Relaxed structures: SrCu2Sn

Films of SrCu2Sn were cut with (10-10) or (11-20) faces. Each has the bulk's composition, and bare surfaces. Indices refer to the conventional cell of the ordered crystal (P63/mmc). The in-plane lattice was held at the bulk's, and all atoms relaxed.

SrCu2Sn (P63/mmc), relaxed in r2SCAN (our DFT code):
{"group": "P6_3/mmc", "cell": {"a": 4.447, "c": 10.652}, "sites": [["Cu", "4f", "1/3", "2/3", 0.5401], ["Sn", "2a", 0, 0, 0], ["Sr", "2c", "1/3", "2/3", 0.25]]}

SrCu2Sn (P63/mmc), relaxed in rev-vdW-DF2 (CP2K):
{"group": "P6_3/mmc", "cell": {"a": 4.513, "c": 10.519}, "sites": [["Cu", "4f", "1/3", "2/3", 0.5498], ["Sn", "2a", 0, 0, 0], ["Sr", "2c", "1/3", "2/3", 0.25]]}

The (10-10) surface of SrCu2Sn (P63/mmc), 7.6 Å film, relaxed in PBEsol (our DFT code):
16
Lattice="4.413 0 0 0 10.5129 0 0 0 19.3712" pbc="T T F"
Sr 0 2.628 6.619
Cu 0 6.57 6.989
Cu 0 9.2 6.989
Sn 2.207 0.005 7.526
Sn 2.207 5.251 7.526
Cu 0 0.275 9.101
Cu 0 4.981 9.101
Sr 0 7.885 9.572
Sr 2.207 2.628 9.8
Cu 2.207 5.532 10.27
Cu 2.207 10.238 10.27
Sn 0 5.262 11.845
Sn 0 10.508 11.845
Cu 2.207 1.313 12.382
Cu 2.207 3.943 12.382
Sr 2.207 7.885 12.752

The (10-10) surface of SrCu2Sn (P63/mmc), 7.6 Å film, relaxed in rev-vdW-DF2 (CP2K):
16
Lattice="4.5138 0 0 0 10.5167 0 0 0 19.3712" pbc="T T F"
Sr 0 2.629 6.544
Cu 0 6.608 6.91
Cu 0 9.167 6.91
Sn 2.257 0.026 7.437
Sn 2.257 5.232 7.437
Cu 0 0.318 9.099
Cu 0 4.941 9.099
Sr 0 7.888 9.562
Sr 2.257 2.629 9.809
Cu 2.257 5.576 10.272
Cu 2.257 10.199 10.272
Sn 0 5.284 11.934
Sn 0 10.491 11.934
Cu 2.257 1.349 12.461
Cu 2.257 3.909 12.461
Sr 2.257 7.888 12.827

The (11-20) surface of SrCu2Sn (P63/mmc), 8.8 Å film, relaxed in PBEsol (our DFT code):
32
Lattice="10.5129 0 0 0 7.6436 0 0 0 19.6211" pbc="T T F"
Sn 0 3.822 6.369
Sn 5.256 3.822 6.369
Sr 7.885 1.326 6.456
Sr 2.628 6.317 6.456
Cu 0.349 1.248 6.58
Cu 4.908 1.248 6.58
Cu 5.605 6.396 6.58
Cu 10.164 6.396 6.58
Sr 2.628 2.539 8.642
Cu 5.761 2.588 8.64
Cu 10.008 2.588 8.64
Cu 0.505 5.056 8.64
Cu 4.752 5.056 8.64
Sr 7.885 5.105 8.642
Sn 0 0 8.766
Sn 5.256 0 8.766
Sn 0 3.822 10.855
Sn 5.256 3.822 10.855
Cu 0.505 1.234 10.981
Cu 4.752 1.234 10.981
Sr 7.885 1.283 10.979
Sr 2.628 6.361 10.979
Cu 5.761 6.41 10.981
Cu 10.008 6.41 10.981
Cu 5.605 2.574 13.041
Cu 10.164 2.574 13.041
Cu 0.349 5.07 13.041
Cu 4.908 5.07 13.041
Sr 2.628 2.496 13.165
Sr 7.885 5.148 13.165
Sn 0 0 13.252
Sn 5.256 0 13.252

The (11-20) surface of SrCu2Sn (P63/mmc), 8.8 Å film, relaxed in r2SCAN (our DFT code):
32
Lattice="10.651 0 0 0 7.7029 0 0 0 19.6211" pbc="T T F"
Sr 7.988 1.384 6.4
Sn 0 3.851 6.367
Sn 5.326 3.851 6.367
Sr 2.663 6.319 6.4
Cu 0.337 1.263 6.57
Cu 4.989 1.263 6.57
Cu 5.662 6.44 6.57
Cu 10.314 6.44 6.57
Sr 2.663 2.564 8.617
Cu 5.811 2.605 8.647
Cu 10.166 2.605 8.647
Cu 0.485 5.098 8.647
Cu 4.84 5.098 8.647
Sr 7.988 5.139 8.617
Sn 0 0 8.75
Sn 5.326 0 8.75
Sn 0 3.851 10.871
Sn 5.326 3.851 10.871
Cu 0.485 1.247 10.974
Cu 4.84 1.247 10.974
Sr 7.988 1.288 11.004
Sr 2.663 6.415 11.004
Cu 5.811 6.456 10.974
Cu 10.166 6.456 10.974
Cu 5.662 2.589 13.051
Cu 10.314 2.589 13.051
Cu 0.337 5.114 13.051
Cu 4.989 5.114 13.051
Sr 2.663 2.468 13.221
Sr 7.988 5.235 13.221
Sn 0 0 13.254
Sn 5.326 0 13.254

The (11-20) surface of SrCu2Sn (P63/mmc), 8.8 Å film, relaxed in rev-vdW-DF2 (CP2K):
32
Lattice="10.5167 0 0 0 7.8182 0 0 0 19.6211" pbc="T T F"
Sn 0 3.909 6.177
Sn 5.258 3.909 6.177
Sr 7.888 1.291 6.349
Sr 2.629 6.527 6.349
Cu 0.389 1.24 6.506
Cu 4.87 1.24 6.506
Cu 5.647 6.578 6.506
Cu 10.128 6.578 6.506
Cu 5.835 2.674 8.502
Cu 9.94 2.674 8.502
Cu 0.576 5.145 8.502
Cu 4.682 5.145 8.502
Sr 2.629 2.573 8.654
Sr 7.888 5.246 8.654
Sn 0 0 8.808
Sn 5.258 0 8.808
Sn 0 3.909 10.813
Sn 5.258 3.909 10.813
Sr 7.888 1.337 10.967
Sr 2.629 6.482 10.967
Cu 0.576 1.236 11.119
Cu 4.682 1.236 11.119
Cu 5.835 6.583 11.119
Cu 9.94 6.583 11.119
Cu 5.647 2.669 13.115
Cu 10.128 2.669 13.115
Cu 0.389 5.149 13.115
Cu 4.87 5.149 13.115
Sr 2.629 2.618 13.272
Sr 7.888 5.2 13.272
Sn 0 0 13.445
Sn 5.258 0 13.445
